Relaxed structures: Cs2TlBiBr6

Biaxial strain was applied to Cs2TlBiBr6 in the (001) plane. Positive strain is tensile. The atoms and the rest of the lattice relaxed, so that the only stress is the imposed one.

Cs2TlBiBr6 (Fm-3m), -0.75% biaxial strain in the (001) plane, relaxed in PBE (GPAW):
{"group": "I4/mmm", "cell": {"a": 8.484, "c": 12.114}, "sites": [["Bi", "2a", 0, 0, 0], ["Br", "4e", 0, 0, 0.2377], ["Br", "8h", 0.2389, 0.2389, 0], ["Cs", "4d", 0, 0.5, 0.25], ["Tl", "2b", 0, 0, 0.5]]}

Cs2TlBiBr6 (Fm-3m), +0.75% biaxial strain in the (001) plane, relaxed in PBE (GPAW):
{"group": "I4/mmm", "cell": {"a": 8.612, "c": 12.064}, "sites": [["Bi", "2a", 0, 0, 0], ["Br", "4e", 0, 0, 0.2382], ["Br", "8h", 0.237, 0.237, 0], ["Cs", "4d", 0, 0.5, 0.25], ["Tl", "2b", 0, 0, 0.5]]}

Cs2TlBiBr6 (Fm-3m), +1.5% biaxial strain in the (001) plane, relaxed in PBE (GPAW):
{"group": "I4/mmm", "cell": {"a": 8.676, "c": 12.04}, "sites": [["Bi", "2a", 0, 0, 0], ["Br", "4e", 0, 0, 0.2385], ["Br", "8h", 0.2359, 0.2359, 0], ["Cs", "4d", 0, 0.5, 0.25], ["Tl", "2b", 0, 0, 0.5]]}

Cs2TlBiBr6 (Fm-3m), +1.5% biaxial strain in the (001) plane, other dimensions held, relaxed in PBE (GPAW):
{"group": "I4/mmm", "cell": {"a": 8.676, "c": 12.088}, "sites": [["Bi", "2a", 0, 0, 0], ["Br", "4e", 0, 0, 0.238], ["Br", "8h", 0.2359, 0.2359, 0], ["Cs", "4d", 0, 0.5, 0.25], ["Tl", "2b", 0, 0, 0.5]]}
